Relaxed structures: W2Ir5Pt

One point defect at a time was put into W2Ir5Pt: W vacancy (site 1 of 2); W vacancy (site 2 of 2); Pt vacancy. The perfect cell has 32 atoms. Its lattice was held, and the atoms relaxed.

A neutral W vacancy (site 1 of 2) in W2Ir5Pt (Amm2), 32-atom cell, relaxed in r2SCAN:
{"group": "Cmm2", "cell": {"a": 8.834, "b": 11.066, "c": 9.539}, "sites": [["Ir", "2a", 0, 0, 0.4992], ["Ir", "2b", 0, 0.5, 0.4983], ["Ir", "4e", 0, 0.1245, 0.2464], ["Ir", "4e", 0, 0.1262, 0.7467], ["Ir", "4e", 0, 0.2503, 0.9996], ["Ir", "4e", 0, 0.3755, 0.7477], ["Ir", "4e", 0, 0.3755, 0.2472], ["Ir", "8f", 0.2483, 0.3742, 0.0803], ["Ir", "8f", 0.2491, 0.3763, 0.5809], ["Pt", "4c", 0.25, 0.25, 0.3316], ["Pt", "4d", 0.248, 0, 0.8322], ["W", "2b", 0, 0.5, 0], ["W", "4c", 0.25, 0.25, 0.8337], ["W", "4d", 0.2478, 0, 0.3261], ["W", "4e", 0, 0.2465, 0.5007]]}

A neutral W vacancy (site 1 of 2) in W2Ir5Pt (Amm2), 32-atom cell, relaxed in PBEsol:
{"group": "Cmm2", "cell": {"a": 8.802, "b": 11.026, "c": 9.506}, "sites": [["Ir", "2a", 0, 0, 0.4991], ["Ir", "2b", 0, 0.5, 0.4983], ["Ir", "4e", 0, 0.1245, 0.2461], ["Ir", "4e", 0, 0.126, 0.747], ["Ir", "4e", 0, 0.2501, 0.9995], ["Ir", "4e", 0, 0.3753, 0.2471], ["Ir", "4e", 0, 0.3755, 0.7476], ["Ir", "8f", 0.2486, 0.3744, 0.0803], ["Ir", "8f", 0.2492, 0.3762, 0.581], ["Pt", "4c", 0.25, 0.25, 0.3314], ["Pt", "4d", 0.2479, 0, 0.8322], ["W", "2b", 0, 0.5, 0.9996], ["W", "4c", 0.25, 0.25, 0.8337], ["W", "4d", 0.2481, 0, 0.3266], ["W", "4e", 0, 0.2467, 0.5003]]}

A neutral W vacancy (site 2 of 2) in W2Ir5Pt (Amm2), 32-atom cell, relaxed in r2SCAN:
{"group": "Cmm2", "cell": {"a": 8.834, "b": 11.066, "c": 9.539}, "sites": [["Ir", "4c", 0.25, 0.25, 0.9984], ["Ir", "4d", 0.2463, 0, 0.4987], ["Ir", "4e", 0, 0.1241, 0.5802], ["Ir", "4e", 0, 0.1271, 0.0812], ["Ir", "4e", 0, 0.375, 0.0804], ["Ir", "4e", 0, 0.3768, 0.5795], ["Ir", "8f", 0.2467, 0.1247, 0.247], ["Ir", "8f", 0.2485, 0.1256, 0.7472], ["Pt", "2a", 0, 0, 0.8337], ["Pt", "2b", 0, 0.5, 0.8319], ["Pt", "4e", 0, 0.2529, 0.3311], ["W", "2a", 0, 0, 0.3295], ["W", "4c", 0.25, 0.25, 0.4985], ["W", "4d", 0.2489, 0.5, 0.0052], ["W", "4e", 0, 0.2536, 0.8288]]}

A neutral W vacancy (site 2 of 2) in W2Ir5Pt (Amm2), 32-atom cell, relaxed in PBEsol:
{"group": "Cmm2", "cell": {"a": 8.802, "b": 11.026, "c": 9.506}, "sites": [["Ir", "4c", 0.25, 0.25, 0.9986], ["Ir", "4d", 0.2467, 0, 0.4986], ["Ir", "4e", 0, 0.124, 0.5804], ["Ir", "4e", 0, 0.1271, 0.0814], ["Ir", "4e", 0, 0.3752, 0.0808], ["Ir", "4e", 0, 0.3767, 0.5794], ["Ir", "8f", 0.247, 0.1246, 0.2472], ["Ir", "8f", 0.2487, 0.1255, 0.7472], ["Pt", "2a", 0, 0, 0.8335], ["Pt", "2b", 0, 0.5, 0.8318], ["Pt", "4e", 0, 0.2528, 0.331], ["W", "2a", 0, 0, 0.3299], ["W", "4c", 0.25, 0.25, 0.4981], ["W", "4d", 0.2491, 0.5, 0.0043], ["W", "4e", 0, 0.2534, 0.8293]]}

A neutral Pt vacancy in W2Ir5Pt (Amm2), 32-atom cell, relaxed in r2SCAN:
{"group": "Cmm2", "cell": {"a": 8.834, "b": 11.066, "c": 9.539}, "sites": [["Ir", "4c", 0.25, 0.25, 0.9994], ["Ir", "4d", 0.2452, 0.5, 0.5015], ["Ir", "4e", 0, 0.1227, 0.5774], ["Ir", "4e", 0, 0.125, 0.0775], ["Ir", "4e", 0, 0.3736, 0.0778], ["Ir", "4e", 0, 0.3767, 0.5846], ["Ir", "8f", 0.2476, 0.3761, 0.7519], ["Ir", "8f", 0.2498, 0.3762, 0.248], ["Pt", "2a", 0, 0, 0.8302], ["Pt", "4e", 0, 0.2491, 0.332], ["W", "2a", 0, 0, 0.3307], ["W", "2b", 0, 0.5, 0.3288], ["W", "4c", 0.25, 0.25, 0.5002], ["W", "4d", 0.2419, 0.5, 0.9915], ["W", "4e", 0, 0.2576, 0.8301]]}

A neutral Pt vacancy in W2Ir5Pt (Amm2), 32-atom cell, relaxed in PBEsol:
{"group": "Cmm2", "cell": {"a": 8.802, "b": 11.026, "c": 9.506}, "sites": [["Ir", "4c", 0.25, 0.25, 0.9991], ["Ir", "4d", 0.2457, 0.5, 0.5012], ["Ir", "4e", 0, 0.123, 0.5779], ["Ir", "4e", 0, 0.125, 0.0778], ["Ir", "4e", 0, 0.3737, 0.0784], ["Ir", "4e", 0, 0.3768, 0.5845], ["Ir", "8f", 0.248, 0.3761, 0.7515], ["Ir", "8f", 0.2499, 0.3761, 0.2478], ["Pt", "2a", 0, 0, 0.8303], ["Pt", "4e", 0, 0.2493, 0.332], ["W", "2a", 0, 0, 0.3307], ["W", "2b", 0, 0.5, 0.3291], ["W", "4c", 0.25, 0.25, 0.5002], ["W", "4d", 0.2422, 0.5, 0.9917], ["W", "4e", 0, 0.2572, 0.8301]]}
